Monoclinic In8SeS5 from first principles

This crystal was derived from In4Se3 (Pnnm) by replacing 83.3% of the Se by S in an ordered pattern.

The DFT code relaxed the cell in LDA, with the DFT code's soft PAW datasets, plane waves to 420 eV, Gaussian smearing of 0.02 eV. A copy was also relaxed with the machine-learned potential SevenNet-0 and r2SCAN+D4.

Computing times, on virtual CPUs of a shared Intel Xeon (Granite Rapids) server
Method | k-points | One run
LDA | 2×2×6 | 3.5 min on 2 CPUs
r2SCAN+D4 | 2×2×6 | 86 s on 4 CPUs
SevenNet-0 | n/a | under 1 s on 1 CPU
One run is the wall time to compute the 28-atom cell from scratch, at fixed geometry with those k-points, plus any analysis of its bands, orbitals and charges, which differs between methods.

The formation energy's elemental references include the S8 molecule.

Property | Method and value
Band gap (eV) | r2SCAN+D4 gives 0.68
Formation energy (eV/atom) | LDA gives −0.486, SevenNet-0 gives −0.448, r2SCAN+D4 gives −0.626
Volume per atom (Å³) | LDA gives 24.26, SevenNet-0 gives 27.35, r2SCAN+D4 gives 26.05
Bulk modulus (GPa) | SevenNet-0 gives 24
Harmonic-mean electron mass (m_e) | r2SCAN+D4 gives 0.148
Harmonic-mean hole mass (m_e) | r2SCAN+D4 gives 0.31

At 0 K, SevenNet-0 finds no imaginary vibration in a supercell of 56 atoms.

data_In8SeS5
_symmetry_space_group_name_H-M 'P2/m'
_symmetry_Int_Tables_number 10
_cell_length_a 11.963
_cell_length_b 3.908
_cell_length_c 14.531
_cell_angle_alpha 90
_cell_angle_beta 90.11
_cell_angle_gamma 90
loop_
_atom_site_label
_atom_site_fract_x
_atom_site_fract_y
_atom_site_fract_z
S1 0.663 0.5 0.0826
S2 0.1619 0 0.4186
Se1 0.3574 0.5 0.2694
S3 0.141 0 0.7661
S4 0.3405 0.5 0.5906
S5 0.157 0 0.0857
In1 0.396 0 0.4277
In2 0.896 0.5 0.0778
In3 0.1402 0.5 0.524
In4 0.3588 0 0.0238
In5 0.0269 0.5 0.6874
In6 0.4793 0 0.1843
In7 0.1555 0.5 0.1986
In8 0.6638 0 0.2962